Orthorhombic Pb6S2TeSe3 from first principles

This crystal was modelled from Pb3SSe2 (I4/mmm; itself made from PbSe by substitution) by replacing 25% of the Se by Te in an ordered pattern.

We optimised the atoms and lattice with plane-wave HSE06 in our DFT code, keeping the symmetry. We then ran the hybrid DD-r2SCANH+SOC (our DFT code) on the result. For comparison we relaxed it with r2SCAN (our DFT code).

Computing times, on virtual CPUs of a shared AMD EPYC server
Method | k-points | One run
HSE06 (our DFT code) | 5×5×5 | 73 s on 8 CPUs
r2SCAN (our DFT code) | 5×5×5 | 2.3 min on 1 CPU
TASK (VASP) | 5×5×5 | not given
TPSS (VASP) | 5×5×5 | not given
DD-r2SCANH+SOC (our DFT code) | 3×3×3 | 2.8 min on 12 CPUs
G0W0@r2SCAN (VASP) | 2×2×2 | not given
evGW0@r2SCAN (VASP) | 2×2×2 | not given
One run is the wall time to compute the 12-atom cell from scratch, at fixed geometry with those k-points, plus any analysis of its bands, orbitals and charges, which differs between methods. One run of DD-r2SCANH+SOC (our DFT code) leaves out the run for its permittivity.

The formation energy's elemental references include the S8 molecule. DD-r2SCANH is a dielectric-dependent global hybrid on r2SCAN, whose share of exact exchange is 1/ε∞. By the cell's electronic permittivity in r2SCAN, 1/ε∞ is 6.0%. A review of the runs doubts the band gap from DD-r2SCANH+SOC (our DFT code), as the k-points may have missed a band edge, or a crossing of bands.

data_Pb6S2TeSe3
_symmetry_space_group_name_H-M 'Amm2'
_symmetry_Int_Tables_number 38
_cell_length_a 6.179
_cell_length_b 6.18
_cell_length_c 18.596
_cell_angle_alpha 90
_cell_angle_beta 90
_cell_angle_gamma 90
loop_
_atom_site_label
_atom_site_fract_x
_atom_site_fract_y
_atom_site_fract_z
S1 0 0 0.0021
S2 0.5 0 0.5038
Te1 0.5 0 0.1724
Se1 0 0 0.6697
Se2 0 0 0.339
Se3 0.5 0 0.8357
Pb1 0.5 0 0.3425
Pb2 0 0 0.8298
Pb3 0 0 0.1548
Pb4 0.5 0 0.6589
Pb5 0 0 0.4972
Pb6 0.5 0 0.9943

The polar vibrations of monochalcogenides of Ge, Sn or Pb are sensitive to the pseudopotential, the basis and, with a narrow gap or none, the k-mesh. Under one functional, two programs can differ on them by tens of cm⁻¹, and even on whether the cell is stable, so a difference between methods needn't come from the functional. At 0 K, PBEsol in our DFT code finds it unstable, with imaginary vibration at the zone centre (down to 36i cm⁻¹).

Band gap (eV): HSE06 gives 0.76, r2SCAN gives 0.63, DD-r2SCANH+SOC gives 0.23
Formation energy (eV/atom): HSE06 gives −0.542, r2SCAN gives −0.626
Volume per atom (Å³): HSE06 gives 29.59, r2SCAN gives 29.68
Harmonic-mean electron mass (m_e): r2SCAN gives 0.255

In HSE06 the gap is direct in this ordered cell. The self-consistent evGW0@r2SCAN in the program VASP gives a band gap of 0.73 eV. TASK in the program VASP disagrees on the band gap, giving 1.29 eV.